Relaxed structures: AgTeF6

Biaxial strain was applied to AgTeF6 in the (111) plane. Positive strain is tensile. Indices refer to the conventional cell of the ordered crystal (Fm-3m). The atoms and the rest of the lattice relaxed, so that the only stress is the imposed one.

AgTeF6 (Fm-3m), relaxed in MS-B86bl (VASP):
{"group": "Fm-3m", "cell": {"a": 8.735}, "sites": [["Ag", "4a", 0, 0, 0], ["F", "24e", 0, 0, 0.2701], ["Te", "4b", 0, 0, 0.5]]}

AgTeF6 (Fm-3m), relaxed in HISS (our DFT code):
{"group": "Fm-3m", "cell": {"a": 8.717}, "sites": [["Ag", "4a", 0, 0, 0], ["F", "24e", 0, 0, 0.2767], ["Te", "4b", 0, 0, 0.5]]}

AgTeF6 (Fm-3m), relaxed in HSE06 (our DFT code):
{"group": "Fm-3m", "cell": {"a": 8.731}, "sites": [["Ag", "4a", 0, 0, 0], ["F", "24e", 0, 0, 0.2754], ["Te", "4b", 0, 0, 0.5]]}

AgTeF6 (Fm-3m), relaxed in vdW-DF-cx (SIESTA):
{"group": "Fm-3m", "cell": {"a": 8.66}, "sites": [["Ag", "4a", 0, 0, 0], ["F", "24e", 0, 0, 0.263], ["Te", "4b", 0, 0, 0.5]]}

AgTeF6 (Fm-3m), +0.8% biaxial strain in the (111) plane, relaxed in r2SCAN (our DFT code):
{"group": "R-3m", "cell": {"a": 6.132, "c": 14.689}, "sites": [["Ag", "3a", 0, 0, 0], ["F", "18h", 0.0273, 0.5136, 0.2445], ["Te", "3b", 0, 0, 0.5]]}

AgTeF6 (Fm-3m), +0.8% biaxial strain in the (111) plane, relaxed in PBEsol (our DFT code):
{"group": "R-3m", "cell": {"a": 6.109, "c": 14.647}, "sites": [["Ag", "3a", 0, 0, 0], ["F", "18h", 0.0238, 0.5119, 0.2452], ["Te", "3b", 0, 0, 0.5]]}

AgTeF6 (Fm-3m), +0.8% biaxial strain in the (111) plane, relaxed in MS-B86bl (VASP):
{"group": "R-3m", "cell": {"a": 6.227, "c": 14.947}, "sites": [["Ag", "3a", 0, 0, 0], ["F", "18h", 0.0288, 0.5144, 0.244], ["Te", "3b", 0, 0, 0.5]]}

AgTeF6 (Fm-3m), +0.8% biaxial strain in the (111) plane, relaxed in HISS (our DFT code):
{"group": "R-3m", "cell": {"a": 6.214, "c": 14.92}, "sites": [["Ag", "3a", 0, 0, 0], ["F", "18h", 0.0378, 0.5189, 0.2418], ["Te", "3b", 0, 0, 0.5]]}

AgTeF6 (Fm-3m), +0.8% biaxial strain in the (111) plane, relaxed in HSE06 (our DFT code):
{"group": "R-3m", "cell": {"a": 6.223, "c": 14.931}, "sites": [["Ag", "3a", 0, 0, 0], ["F", "18h", 0.0359, 0.5179, 0.2423], ["Te", "3b", 0, 0, 0.5]]}

AgTeF6 (Fm-3m), +0.8% biaxial strain in the (111) plane, relaxed in vdW-DF-cx (SIESTA):
{"group": "R-3m", "cell": {"a": 6.173, "c": 14.787}, "sites": [["Ag", "3a", 0, 0, 0], ["F", "18h", 0.0192, 0.5096, 0.2465], ["Te", "3b", 0, 0, 0.5]]}

AgTeF6 (Fm-3m), +1.6% biaxial strain in the (111) plane, relaxed in r2SCAN (our DFT code):
{"group": "R-3m", "cell": {"a": 6.181, "c": 14.482}, "sites": [["Ag", "3a", 0, 0, 0], ["F", "18h", 0.0292, 0.5146, 0.2454], ["Te", "3b", 0, 0, 0.5]]}

AgTeF6 (Fm-3m), +1.6% biaxial strain in the (111) plane, relaxed in PBEsol (our DFT code):
{"group": "R-3m", "cell": {"a": 6.158, "c": 14.449}, "sites": [["Ag", "3a", 0, 0, 0], ["F", "18h", 0.0256, 0.5128, 0.246], ["Te", "3b", 0, 0, 0.5]]}

AgTeF6 (Fm-3m), +1.6% biaxial strain in the (111) plane, relaxed in MS-B86bl (VASP):
{"group": "R-3m", "cell": {"a": 6.276, "c": 14.767}, "sites": [["Ag", "3a", 0, 0, 0], ["F", "18h", 0.0306, 0.5153, 0.2446], ["Te", "3b", 0, 0, 0.5]]}

AgTeF6 (Fm-3m), +1.6% biaxial strain in the (111) plane, relaxed in HISS (our DFT code):
{"group": "R-3m", "cell": {"a": 6.264, "c": 14.714}, "sites": [["Ag", "3a", 0, 0, 0], ["F", "18h", 0.0399, 0.5199, 0.2427], ["Te", "3b", 0, 0, 0.5]]}

AgTeF6 (Fm-3m), +1.6% biaxial strain in the (111) plane, relaxed in HSE06 (our DFT code):
{"group": "R-3m", "cell": {"a": 6.272, "c": 14.733}, "sites": [["Ag", "3a", 0, 0, 0], ["F", "18h", 0.0379, 0.5189, 0.2431], ["Te", "3b", 0, 0, 0.5]]}

AgTeF6 (Fm-3m), +1.6% biaxial strain in the (111) plane, relaxed in vdW-DF-cx (SIESTA):
{"group": "R-3m", "cell": {"a": 6.222, "c": 14.592}, "sites": [["Ag", "3a", 0, 0, 0], ["F", "18h", 0.0211, 0.5105, 0.2472], ["Te", "3b", 0, 0, 0.5]]}

AgTeF6 (Fm-3m), +2.4% biaxial strain in the (111) plane, relaxed in r2SCAN (our DFT code):
{"group": "R-3m", "cell": {"a": 6.23, "c": 14.27}, "sites": [["Ag", "3a", 0, 0, 0], ["F", "18h", 0.0311, 0.5155, 0.2463], ["Te", "3b", 0, 0, 0.5]]}

AgTeF6 (Fm-3m), +2.4% biaxial strain in the (111) plane, relaxed in PBEsol (our DFT code):
{"group": "R-3m", "cell": {"a": 6.206, "c": 14.246}, "sites": [["Ag", "3a", 0, 0, 0], ["F", "18h", 0.0275, 0.5137, 0.2468], ["Te", "3b", 0, 0, 0.5]]}

AgTeF6 (Fm-3m), +2.4% biaxial strain in the (111) plane, relaxed in MS-B86bl (VASP):
{"group": "R-3m", "cell": {"a": 6.326, "c": 14.586}, "sites": [["Ag", "3a", 0, 0, 0], ["F", "18h", 0.0325, 0.5163, 0.2453], ["Te", "3b", 0, 0, 0.5]]}

AgTeF6 (Fm-3m), +2.4% biaxial strain in the (111) plane, relaxed in HISS (our DFT code):
{"group": "R-3m", "cell": {"a": 6.313, "c": 14.507}, "sites": [["Ag", "3a", 0, 0, 0], ["F", "18h", 0.0419, 0.5209, 0.2436], ["Te", "3b", 0, 0, 0.5]]}

AgTeF6 (Fm-3m), +2.4% biaxial strain in the (111) plane, relaxed in HSE06 (our DFT code):
{"group": "R-3m", "cell": {"a": 6.322, "c": 14.535}, "sites": [["Ag", "3a", 0, 0, 0], ["F", "18h", 0.0399, 0.5199, 0.244], ["Te", "3b", 0, 0, 0.5]]}

AgTeF6 (Fm-3m), +2.4% biaxial strain in the (111) plane, relaxed in vdW-DF-cx (SIESTA):
{"group": "R-3m", "cell": {"a": 6.271, "c": 14.372}, "sites": [["Ag", "3a", 0, 0, 0], ["F", "18h", 0.023, 0.5115, 0.2482], ["Te", "3b", 0, 0, 0.5]]}

AgTeF6 (Fm-3m), +2.4% biaxial strain in the (111) plane, other dimensions held, relaxed in r2SCAN (our DFT code):
{"group": "R-3m", "cell": {"a": 6.23, "c": 14.902}, "sites": [["Ag", "3a", 0, 0, 0], ["F", "18h", 0.0318, 0.5159, 0.2435], ["Te", "3b", 0, 0, 0.5]]}

AgTeF6 (Fm-3m), +2.4% biaxial strain in the (111) plane, other dimensions held, relaxed in PBEsol (our DFT code):
{"group": "R-3m", "cell": {"a": 6.206, "c": 14.845}, "sites": [["Ag", "3a", 0, 0, 0], ["F", "18h", 0.0282, 0.5141, 0.2443], ["Te", "3b", 0, 0, 0.5]]}

AgTeF6 (Fm-3m), +2.4% biaxial strain in the (111) plane, other dimensions held, relaxed in MS-B86bl (VASP):
{"group": "R-3m", "cell": {"a": 6.326, "c": 15.132}, "sites": [["Ag", "3a", 0, 0, 0], ["F", "18h", 0.0335, 0.5168, 0.243], ["Te", "3b", 0, 0, 0.5]]}

AgTeF6 (Fm-3m), +2.4% biaxial strain in the (111) plane, other dimensions held, relaxed in HISS (our DFT code):
{"group": "R-3m", "cell": {"a": 6.313, "c": 15.101}, "sites": [["Ag", "3a", 0, 0, 0], ["F", "18h", 0.0423, 0.5212, 0.2409], ["Te", "3b", 0, 0, 0.5]]}

AgTeF6 (Fm-3m), +2.4% biaxial strain in the (111) plane, other dimensions held, relaxed in HSE06 (our DFT code):
{"group": "R-3m", "cell": {"a": 6.322, "c": 15.122}, "sites": [["Ag", "3a", 0, 0, 0], ["F", "18h", 0.0405, 0.5203, 0.2413], ["Te", "3b", 0, 0, 0.5]]}

AgTeF6 (Fm-3m), +2.4% biaxial strain in the (111) plane, other dimensions held, relaxed in vdW-DF-cx (SIESTA):
{"group": "R-3m", "cell": {"a": 6.271, "c": 15.0}, "sites": [["Ag", "3a", 0, 0, 0], ["F", "18h", 0.0233, 0.5117, 0.2456], ["Te", "3b", 0, 0, 0.5]]}
